Relaxed structures: Pd6CuGa

One point defect at a time was put into Pd6CuGa: Ga-on-Cu antisite; Pd-on-Ga antisite; C interstitial. The perfect cell has 32 atoms. Its lattice was held, and the atoms relaxed.

Pd6CuGa (P4/mmm), relaxed in r2SCAN+rVV10:
{"group": "P4/mmm", "cell": {"a": 5.44, "c": 3.839}, "sites": [["Cu", "1b", 0, 0, 0.5], ["Ga", "1d", 0.5, 0.5, 0.5], ["Pd", "2e", 0, 0.5, 0.5], ["Pd", "4j", 0.2504, 0.2504, 0]]}

A neutral Ga-on-Cu antisite in Pd6CuGa (P4/mmm), 32-atom cell, relaxed in r2SCAN:
{"group": "I4/mmm", "cell": {"a": 7.729, "c": 15.424}, "sites": [["Cu", "2b", 0, 0, 0.5], ["Cu", "4e", 0, 0, 0.2503], ["Ga", "2a", 0, 0, 0], ["Ga", "4c", 0, 0.5, 0], ["Ga", "4d", 0, 0.5, 0.25], ["Pd", "8f", 0.25, 0.25, 0.25], ["Pd", "8h", 0.2491, 0.2491, 0.5], ["Pd", "16n", 0, 0.2504, 0.3746], ["Pd", "16n", 0, 0.2505, 0.1245]]}

A neutral Ga-on-Cu antisite in Pd6CuGa (P4/mmm), 32-atom cell, relaxed in PBEsol:
{"group": "I4/mmm", "cell": {"a": 7.679, "c": 15.301}, "sites": [["Cu", "2b", 0, 0, 0.5], ["Cu", "4e", 0, 0, 0.2502], ["Ga", "2a", 0, 0, 0], ["Ga", "4c", 0, 0.5, 0], ["Ga", "4d", 0, 0.5, 0.25], ["Pd", "8f", 0.25, 0.25, 0.25], ["Pd", "8h", 0.249, 0.249, 0.5], ["Pd", "16n", 0, 0.2498, 0.3746], ["Pd", "16n", 0, 0.2504, 0.1247]]}

A neutral Ga-on-Cu antisite in Pd6CuGa (P4/mmm), 32-atom cell, relaxed in r2SCAN+rVV10:
{"group": "I4/mmm", "cell": {"a": 7.693, "c": 15.358}, "sites": [["Cu", "2b", 0, 0, 0.5], ["Cu", "4e", 0, 0, 0.2502], ["Ga", "2a", 0, 0, 0], ["Ga", "4c", 0, 0.5, 0], ["Ga", "4d", 0, 0.5, 0.25], ["Pd", "8f", 0.25, 0.25, 0.25], ["Pd", "8h", 0.249, 0.249, 0.5], ["Pd", "16n", 0, 0.2502, 0.3745], ["Pd", "16n", 0, 0.2505, 0.1246]]}

A neutral Pd-on-Ga antisite in Pd6CuGa (P4/mmm), 32-atom cell, relaxed in r2SCAN:
{"group": "I4/mmm", "cell": {"a": 7.729, "c": 15.424}, "sites": [["Cu", "4c", 0, 0.5, 0], ["Cu", "4d", 0, 0.5, 0.25], ["Ga", "2a", 0, 0, 0], ["Ga", "4e", 0, 0, 0.2524], ["Pd", "2b", 0, 0, 0.5], ["Pd", "8f", 0.25, 0.25, 0.25], ["Pd", "8h", 0.2468, 0.2468, 0], ["Pd", "16n", 0, 0.2491, 0.1257], ["Pd", "16n", 0, 0.2525, 0.374]]}

A neutral Pd-on-Ga antisite in Pd6CuGa (P4/mmm), 32-atom cell, relaxed in PBEsol:
{"group": "I4/mmm", "cell": {"a": 7.679, "c": 15.301}, "sites": [["Cu", "4c", 0, 0.5, 0], ["Cu", "4d", 0, 0.5, 0.25], ["Ga", "2a", 0, 0, 0], ["Ga", "4e", 0, 0, 0.2519], ["Pd", "2b", 0, 0, 0.5], ["Pd", "8f", 0.25, 0.25, 0.25], ["Pd", "8h", 0.2473, 0.2473, 0], ["Pd", "16n", 0, 0.2496, 0.1256], ["Pd", "16n", 0, 0.2523, 0.3742]]}

A neutral Pd-on-Ga antisite in Pd6CuGa (P4/mmm), 32-atom cell, relaxed in r2SCAN+rVV10:
{"group": "I4/mmm", "cell": {"a": 7.693, "c": 15.358}, "sites": [["Cu", "4c", 0, 0.5, 0], ["Cu", "4d", 0, 0.5, 0.25], ["Ga", "2a", 0, 0, 0], ["Ga", "4e", 0, 0, 0.2523], ["Pd", "2b", 0, 0, 0.5], ["Pd", "8f", 0.25, 0.25, 0.25], ["Pd", "8h", 0.2469, 0.2469, 0], ["Pd", "16n", 0, 0.2493, 0.1257], ["Pd", "16n", 0, 0.2526, 0.3741]]}

A neutral C interstitial in Pd6CuGa (P4/mmm), 32-atom cell, relaxed in r2SCAN:
{"group": "Imm2", "cell": {"a": 7.729, "b": 15.424, "c": 7.729}, "sites": [["C", "2b", 0, 0.5, 0.7754], ["Cu", "2a", 0, 0, 0.9975], ["Cu", "2b", 0, 0.5, 0.02], ["Cu", "4d", 0, 0.2479, 0.0021], ["Ga", "2a", 0, 0, 0.4996], ["Ga", "2b", 0, 0.5, 0.452], ["Ga", "4d", 0, 0.2515, 0.4995], ["Pd", "4c", 0.242, 0, 0.7464], ["Pd", "4c", 0.2447, 0, 0.2472], ["Pd", "4d", 0, 0.1249, 0.2198], ["Pd", "4d", 0, 0.1264, 0.7812], ["Pd", "4d", 0, 0.3724, 0.7847], ["Pd", "4d", 0, 0.3724, 0.2199], ["Pd", "8e", 0.2145, 0.1269, 0.5017], ["Pd", "8e", 0.2188, 0.3753, 0.4989], ["Pd", "8e", 0.2496, 0.2494, 0.2503]]}

A neutral C interstitial in Pd6CuGa (P4/mmm), 32-atom cell, relaxed in PBEsol:
{"group": "Imm2", "cell": {"a": 7.679, "b": 15.301, "c": 7.679}, "sites": [["C", "2b", 0, 0.5, 0.7692], ["Cu", "2a", 0, 0, 0.9979], ["Cu", "2b", 0, 0.5, 0.0167], ["Cu", "4d", 0, 0.2484, 0.0018], ["Ga", "2a", 0, 0, 0.5014], ["Ga", "2b", 0, 0.5, 0.4592], ["Ga", "4d", 0, 0.2509, 0.4989], ["Pd", "4c", 0.2432, 0, 0.2484], ["Pd", "4c", 0.2432, 0, 0.7473], ["Pd", "4d", 0, 0.1257, 0.2289], ["Pd", "4d", 0, 0.1263, 0.7719], ["Pd", "4d", 0, 0.3718, 0.7748], ["Pd", "4d", 0, 0.3731, 0.2286], ["Pd", "8e", 0.2251, 0.1268, 0.5017], ["Pd", "8e", 0.229, 0.375, 0.4992], ["Pd", "8e", 0.2493, 0.2498, 0.2503]]}

A neutral C interstitial in Pd6CuGa (P4/mmm), 32-atom cell, relaxed in r2SCAN+rVV10:
{"group": "Imm2", "cell": {"a": 7.693, "b": 15.358, "c": 7.693}, "sites": [["C", "2b", 0, 0.5, 0.7736], ["Cu", "2a", 0, 0, 0.9976], ["Cu", "2b", 0, 0.5, 0.0192], ["Cu", "4d", 0, 0.248, 0.0021], ["Ga", "2a", 0, 0, 0.4999], ["Ga", "2b", 0, 0.5, 0.4534], ["Ga", "4d", 0, 0.2514, 0.4995], ["Pd", "4c", 0.2421, 0, 0.7464], ["Pd", "4c", 0.2436, 0, 0.2476], ["Pd", "4d", 0, 0.1252, 0.2207], ["Pd", "4d", 0, 0.1263, 0.7803], ["Pd", "4d", 0, 0.372, 0.7835], ["Pd", "4d", 0, 0.3727, 0.2208], ["Pd", "8e", 0.2159, 0.1269, 0.5015], ["Pd", "8e", 0.22, 0.3754, 0.4992], ["Pd", "8e", 0.2494, 0.2496, 0.2504]]}
